Relaxed structures: W4S7Se

In W4S7Se, every W atom was replaced by Nb or Mo. Each began in the structure of W4S7Se, and the atoms and the lattice relaxed within its symmetry.

Mo4S7Se (Cm), relaxed in PBE+D3(BJ) (VASP):
{"group": "Cm", "cell": {"a": 24.951, "b": 3.164, "c": 5.477, "beta": 102.67}, "sites": [["Mo", "2a", 0.1228, 0, 0.4589], ["Mo", "2a", 0.1229, 0.5, 0.9539], ["Mo", "2a", 0.3758, 0.5, 0.5421], ["Mo", "2a", 0.3759, 0, 0.0426], ["S", "2a", 0.0585, 0, 0.7259], ["S", "2a", 0.0596, 0.5, 0.2261], ["S", "2a", 0.187, 0, 0.8538], ["S", "2a", 0.3117, 0.5, 0.1442], ["S", "2a", 0.3118, 0, 0.6457], ["S", "2a", 0.4399, 0, 0.7729], ["S", "2a", 0.44, 0.5, 0.2732], ["Se", "2a", 0.1938, 0.5, 0.3606]]}
